Relaxed structures: Pb3SeTe2

In Pb3SeTe2, every Pb atom was replaced by Ge, Sr or Sn. Each began in the structure of Pb3SeTe2, and the atoms and the lattice relaxed within its symmetry.

Pb3SeTe2 (Immm), relaxed in r2SCAN (our DFT code):
{"group": "Immm", "cell": {"a": 4.531, "b": 6.434, "c": 13.607}, "sites": [["Pb", "2a", 0, 0, 0], ["Pb", "4i", 0, 0, 0.3439], ["Se", "2d", 0, 0.5, 0], ["Te", "4j", 0, 0.5, 0.3295]]}

Pb3SeTe2 (Immm), relaxed in optB88-vdW (SIESTA):
{"group": "Immm", "cell": {"a": 4.576, "b": 6.496, "c": 13.746}, "sites": [["Pb", "2a", 0, 0, 0], ["Pb", "4i", 0, 0, 0.3435], ["Se", "2d", 0, 0.5, 0], ["Te", "4j", 0, 0.5, 0.3295]]}

Ge3SeTe2 (Immm), unstable to distortion according to a learned potential, relaxed in PBEsol (our DFT code):
{"group": "Immm", "cell": {"a": 4.094, "b": 5.805, "c": 12.265}, "sites": [["Ge", "2a", 0, 0, 0], ["Ge", "4i", 0, 0, 0.3436], ["Se", "2d", 0, 0.5, 0], ["Te", "4j", 0, 0.5, 0.3291]]}

Ge3SeTe2 (Immm), unstable to distortion according to a learned potential, relaxed in optB88-vdW (SIESTA):
{"group": "Immm", "cell": {"a": 4.238, "b": 6.012, "c": 12.706}, "sites": [["Ge", "2a", 0, 0, 0], ["Ge", "4i", 0, 0, 0.3423], ["Se", "2d", 0, 0.5, 0], ["Te", "4j", 0, 0.5, 0.3304]]}

Sr3SeTe2 (Immm), relaxed in PBEsol (our DFT code):
{"group": "Immm", "cell": {"a": 4.561, "b": 6.491, "c": 13.75}, "sites": [["Se", "2d", 0, 0.5, 0], ["Sr", "2a", 0, 0, 0], ["Sr", "4i", 0, 0, 0.3439], ["Te", "4j", 0, 0.5, 0.3306]]}

Sr3SeTe2 (Immm), relaxed in optB88-vdW (SIESTA):
{"group": "Immm", "cell": {"a": 4.623, "b": 6.576, "c": 13.929}, "sites": [["Se", "2d", 0, 0.5, 0], ["Sr", "2a", 0, 0, 0], ["Sr", "4i", 0, 0, 0.3436], ["Te", "4j", 0, 0.5, 0.3308]]}

Sn3SeTe2 (Immm), relaxed in r2SCAN (our DFT code):
{"group": "Immm", "cell": {"a": 4.419, "b": 6.267, "c": 13.242}, "sites": [["Se", "2d", 0, 0.5, 0], ["Sn", "2a", 0, 0, 0], ["Sn", "4i", 0, 0, 0.3437], ["Te", "4j", 0, 0.5, 0.329]]}

Sn3SeTe2 (Immm), relaxed in PBEsol (our DFT code):
{"group": "Immm", "cell": {"a": 4.364, "b": 6.19, "c": 13.084}, "sites": [["Se", "2d", 0, 0.5, 0], ["Sn", "2a", 0, 0, 0], ["Sn", "4i", 0, 0, 0.3443], ["Te", "4j", 0, 0.5, 0.3283]]}

Sn3SeTe2 (Immm), relaxed in optB88-vdW (SIESTA):
{"group": "Immm", "cell": {"a": 4.492, "b": 6.377, "c": 13.484}, "sites": [["Se", "2d", 0, 0.5, 0], ["Sn", "2a", 0, 0, 0], ["Sn", "4i", 0, 0, 0.3431], ["Te", "4j", 0, 0.5, 0.3293]]}

Sn3SeTe2 (Immm), held on the lattice of Pb3SeTe2, relaxed in r2SCAN (our DFT code):
{"group": "Immm", "cell": {"a": 4.531, "b": 6.434, "c": 13.607}, "sites": [["Se", "2d", 0, 0.5, 0], ["Sn", "2a", 0, 0, 0], ["Sn", "4i", 0, 0, 0.3433], ["Te", "4j", 0, 0.5, 0.3299]]}

Sn3SeTe2 (Immm), held on the lattice of Pb3SeTe2, relaxed in PBEsol (our DFT code):
{"group": "Immm", "cell": {"a": 4.47, "b": 6.345, "c": 13.426}, "sites": [["Se", "2d", 0, 0.5, 0], ["Sn", "2a", 0, 0, 0], ["Sn", "4i", 0, 0, 0.3439], ["Te", "4j", 0, 0.5, 0.3292]]}

Sn3SeTe2 (Immm), held on the lattice of Pb3SeTe2, relaxed in optB88-vdW (SIESTA):
{"group": "Immm", "cell": {"a": 4.576, "b": 6.496, "c": 13.746}, "sites": [["Se", "2d", 0, 0.5, 0], ["Sn", "2a", 0, 0, 0], ["Sn", "4i", 0, 0, 0.343], ["Te", "4j", 0, 0.5, 0.3298]]}
